Relaxed structures: Ag2Al3

In Ag2Al3, a fraction x of the Ag atoms was replaced by Cu. Every composition used one cell of 15 atoms with 6 of these sites, and the atoms and the lattice relaxed.

Ag2Al3 (C2/m), relaxed in r2SCAN (VASP):
{"group": "C2/m", "cell": {"a": 4.902, "b": 13.847, "c": 3.02, "beta": 127.24}, "sites": [["Ag", "4g", 0, 0.1948, 0], ["Al", "2a", 0, 0, 0], ["Al", "4g", 0, 0.4001, 0]]}

Ag2Al3 (C2/m), relaxed in PBEsol (VASP):
{"group": "C2/m", "cell": {"a": 4.896, "b": 13.764, "c": 3.017, "beta": 127.24}, "sites": [["Ag", "4g", 0, 0.1954, 0], ["Al", "2a", 0, 0, 0], ["Al", "4g", 0, 0.3984, 0]]}

CuAg5Al9 (C2), relaxed in PBEsol (VASP):
{"group": "C2", "cell": {"a": 4.865, "b": 13.651, "c": 7.165, "beta": 94.44}, "sites": [["Ag", "2a", 0, 0.8021, 0], ["Ag", "4c", 0.1647, 0.3032, 0.3256], ["Ag", "4c", 0.1707, 0.6957, 0.3343], ["Al", "2a", 0, 0.003, 0], ["Al", "2a", 0, 0.396, 0], ["Al", "2a", 0, 0.6042, 0], ["Al", "4c", 0.1648, 0.1034, 0.3248], ["Al", "4c", 0.1662, 0.8987, 0.3338], ["Al", "4c", 0.1667, 0.5004, 0.3345], ["Cu", "2a", 0, 0.1916, 0]]}

Cu4Ag2Al9 (C2), relaxed in PBEsol (VASP):
{"group": "C2", "cell": {"a": 4.766, "b": 13.458, "c": 6.855, "beta": 93.31}, "sites": [["Ag", "4c", 0.1759, 0.6322, 0.8333], ["Al", "2b", 0, 0.3346, 0.5], ["Al", "2b", 0, 0.7247, 0.5], ["Al", "2b", 0, 0.9468, 0.5], ["Al", "4c", 0.167, 0.2263, 0.8259], ["Al", "4c", 0.1671, 0.8371, 0.8324], ["Al", "4c", 0.1685, 0.4403, 0.8341], ["Cu", "2b", 0, 0.1362, 0.5], ["Cu", "2b", 0, 0.5288, 0.5], ["Cu", "4c", 0.1712, 0.0285, 0.8234]]}

Cu5AgAl9 (C2), relaxed in PBEsol (VASP):
{"group": "C2", "cell": {"a": 4.723, "b": 13.337, "c": 6.791, "beta": 93.03}, "sites": [["Ag", "2a", 0, 0.7984, 0], ["Al", "2a", 0, 0.0032, 0], ["Al", "2a", 0, 0.3909, 0], ["Al", "2a", 0, 0.6061, 0], ["Al", "4c", 0.167, 0.1128, 0.3325], ["Al", "4c", 0.1679, 0.5007, 0.3338], ["Al", "4c", 0.1698, 0.8896, 0.34], ["Cu", "2a", 0, 0.1963, 0], ["Cu", "4c", 0.1598, 0.3019, 0.3352], ["Cu", "4c", 0.1679, 0.6976, 0.3415]]}

Cu2Al3 (C2/m), relaxed in r2SCAN (VASP):
{"group": "C2/m", "cell": {"a": 4.663, "b": 13.189, "c": 2.796, "beta": 126.76}, "sites": [["Al", "2a", 0, 0, 0], ["Al", "4g", 0, 0.3889, 0], ["Cu", "4g", 0, 0.1986, 0]]}

Cu2Al3 (C2/m), relaxed in PBEsol (VASP):
{"group": "C2/m", "cell": {"a": 4.668, "b": 13.217, "c": 2.797, "beta": 126.72}, "sites": [["Al", "2a", 0, 0, 0], ["Al", "4g", 0, 0.388, 0], ["Cu", "4g", 0, 0.1988, 0]]}
